Crystal record: Y2O2Te (P-3m1)

This crystal was modelled from Y2S2Te (P-3m1) by replacing S by O.

How was it computed?
r2SCAN: meta-GGA DFT (VASP), gave the structure
HSE06: hybrid DFT (VASP), relaxed for itself

Computing times, on virtual CPUs of a shared Intel Xeon server
Method | k-points | One run
r2SCAN (VASP) | 8×8×4 | not given
TASK (GPAW) | 8×8×4 | 2 min on 2 CPUs
r2SCAN-L (VASP) | 8×8×4 | not given
DD-PBE0 (VASP) | 4×4×2 | not given
HSE06 (VASP) | 4×4×2 | not given
One run is the wall time to compute the 5-atom cell from scratch, at fixed geometry with those k-points, plus any analysis of its bands, orbitals and charges, which differs between methods. One run of DD-PBE0 (VASP) leaves out the run for its permittivity. Semilocal runs correct the energies, forces and stresses of HSE06 (VASP) for a coarse k-mesh, and a single run's time leaves them out.

Spin-orbit coupling is left out of the gap, though the crystal holds Te. A mobility here is the drift mobility that phonons alone allow, with no impurities, defects or alloy disorder; a Hall mobility can be 0.6 to 2 times that. It is from the Boltzmann equation at the r2SCAN geometry, with bands fitted to a separate HSE06 run and spin–orbit coupling added. The phonons and couplings are PBEsol's, as the program for them takes no meta-GGA. The phonons are adjusted to match the speeds of sound and zone-centre vibrations of r2SCAN (VASP), and PBEsol's permittivity is lowered by a rule tuned to measured ones. In tests with r2SCAN the mobility was 0.7 to 1.2 times the highest measured one for the purest crystals (Si, Ge, GaAs and InP). Across 33 crystals this ratio was typically 1.3, as it was with PBEsol, and between 0.8 and 5 in four cases out of five. A change of under about 10% can be numerical. For electrons, two kinds of valley lie so close in energy that HSE06's usual error could change the mobility greatly. The HSE06 k-mesh is coarse, which can put its gap about 0.05 eV off.

Where are the atoms?
The crystal is trigonal (P-3m1). Its primitive cell in POSCAR format:
Y2O2Te
1.0
3.9051 0 0
-1.9526 3.3819 0
0 0 7.2008
O Y Te
2 2 1
Direct
0.3333 0.6667 0.6189
0.6667 0.3333 0.3811
0.3333 0.6667 0.3055
0.6667 0.3333 0.6945
0 0 0

What does the calculation predict?
Band gap (eV): r2SCAN gives 1.07, HSE06 gives 1.47
Formation energy (eV/atom): r2SCAN gives −3.216, HSE06 gives −3.115
Volume per atom (Å³): r2SCAN gives 19.02, HSE06 gives 18.82
Electron mobility at 300 K (mean over directions), in cm²/(V s): r2SCAN gives 88.2

In r2SCAN the gap is indirect; the valence edge is mainly Te p; the conduction edge is mainly Y d. LDA in the program VASP disagrees on the band gap, giving 0.45 eV. PBEsol in the program Quantum ESPRESSO disagrees on the band gap, giving 0.58 eV.

What is known of its stability?
At 0 K, r2SCAN finds no imaginary vibration at the zone centre.